Orthorhombic MoIrCo2 from first principles

The starting structure is a calculated one from the Open Quantum Materials Database.

How was it computed?
The geometry is from r2SCAN (VASP, 450 eV cutoff) under symmetry constraints. Single-point runs followed with MS2 (VASP). Values from PBEsol (VASP) and the machine-learned potential SevenNet-0 follow a separate relaxation.

Computing times, on virtual CPUs of a shared Intel Xeon server
Method | k-points | One run
r2SCAN (VASP) | 9×8×8 | not given
PBEsol (VASP) | 9×8×8 | not given
MS2 (VASP) | 9×8×8 | not given
SevenNet-0 | n/a | under 1 s on 1 CPU
PBEsol+DMFT (w2dynamics) | 8×8×8 | 12 min on 16 CPUs
One run is the wall time to compute the 8-atom cell from scratch, at fixed geometry with those k-points, plus any analysis of its bands, orbitals and charges, which differs between methods. DMFT's k-points and times are for primitive cells, which can have fewer atoms, and one run covers its bands and all the iterations of its loop.

r2SCAN tends to overstate a metal's moments. The density of states is a broadened average over interpolated bands, and can be 20% or more from the value at the Fermi level itself. Bulk MoIrCo2 was computed with parallel spins. At its relaxed geometry under PBEsol, the lower of two antiparallel starts ends within 15 meV per magnetic atom, so the true order is left open. That test may not hold for r2SCAN, which finds much larger moments.

Where are the atoms?
The crystal is orthorhombic (Ama2). Its primitive cell in POSCAR format:
MoIrCo2
1.0
4.2343 0 0
0 4.5888 2.6119
0 -4.5888 2.6119
Co Mo Ir
4 2 2
Direct
0.75 0.6804 0.3548
0.25 0.3548 0.6804
0.75 0.6781 0.8389
0.25 0.8389 0.6781
0.75 0.1713 0.8339
0.25 0.8339 0.1713
0.75 0.179 0.3545
0.25 0.3545 0.179

What is known of its stability?
At 0 K, SevenNet-0 finds no imaginary vibration in a supercell of 64 atoms.

What does the calculation predict?
Property | r2SCAN | PBEsol | SevenNet-0 | MS2
Formation energy (eV/atom) | −0.073 | −0.171 | −0.166 | n/a
Spin moment per atom (μB) | 0.48 | 0.19 | n/a | 0.50
Volume per atom (Å³) | 12.69 | 12.30 | 12.70 | n/a
Bulk modulus (GPa) | n/a | n/a | 254 | n/a
Density of states within 0.4 eV of E_F (states/eV per atom) | 0.66 | 0.86 | n/a | 0.60

It has no band gap in r2SCAN. Dynamical mean-field theory (PBEsol+DMFT in w2dynamics; U = 7.3 eV and J = 0.88 eV on Co d; U = 3.2 eV and J = 0.53 eV on Mo d) describes the paramagnet at 600 K. Such results depend on U and J. The paramagnet is a Fermi liquid. It has a mass enhancement of 1.5 and no large unscreened d moment.